Trigonal MgPb2Fe2S5 from first principles

MgPb2Fe2S5 was built from MgPb2Sn2S5 (R3m; itself made from PbS by substitution) by replacing Sn by Fe.

The geometry is from PBEsol (our DFT code, 420 eV cutoff) under symmetry constraints. Single-point runs followed with OFR2 (VASP). Values from the machine-learned potential PET-OMat-S follow a separate relaxation.

Computing times, on virtual CPUs of a shared AMD EPYC server
Method | k-points | One run
PBEsol (our DFT code) | 9×9×9 | 3 min on 2 CPUs
OFR2 (VASP) | 9×9×9 | not given
PET-OMat-S | n/a | under 1 s on 1 CPU
One run is the wall time to compute the 10-atom cell from scratch, at fixed geometry with those k-points, plus any analysis of its bands, orbitals and charges, which differs between methods.

The formation energy's elemental references include the S8 molecule. OFR2 is an orbital-free form of r2SCAN, made for metals, which takes the density's Laplacian in place of the kinetic energy density. Bulk MgPb2Fe2S5 was computed with parallel spins. At its relaxed geometry under PBEsol, the lower of two antiparallel starts ends within 15 meV per magnetic atom, so the true order is left open.

The crystal is trigonal, R3m (No. 160, hexagonal axes), with a = 3.710 Å, c = 47.915 Å. Its sites are Mg 3a (0, 0, 0.1953); S 3a (0, 0, 0.3072), 3a (0, 0, 0.8919), 3a (0, 0, 0.4973), 3a (0, 0, 0.1093), 3a (0, 0, 0.6940); Fe 3a (0, 0, 0.0008), 3a (0, 0, 0.8029); Pb 3a (0, 0, 0.5995), 3a (0, 0, 0.4018).

At 0 K, PBEsol finds no imaginary vibration at the zone centre, though PET-OMat-S finds it unstable, with imaginary vibration in a supercell of 40 atoms (down to 44i cm⁻¹).

Formation energy (eV/atom): PBEsol gives −0.475, PET-OMat-S gives −0.451
Spin moment per atom (μB): PBEsol gives 0.79, OFR2 gives 0.79
Volume per atom (Å³): PBEsol gives 19.04, PET-OMat-S gives 20.02
Bulk modulus (GPa): PET-OMat-S gives 61

It has no band gap in PBEsol, and the states at the Fermi level are mainly Fe d. The hybrid HSE06 in our DFT code has no result, as its electronic state failed the program's own checks. The hybrid HSE06 in the program VASP has no result, as it failed a test of convergence.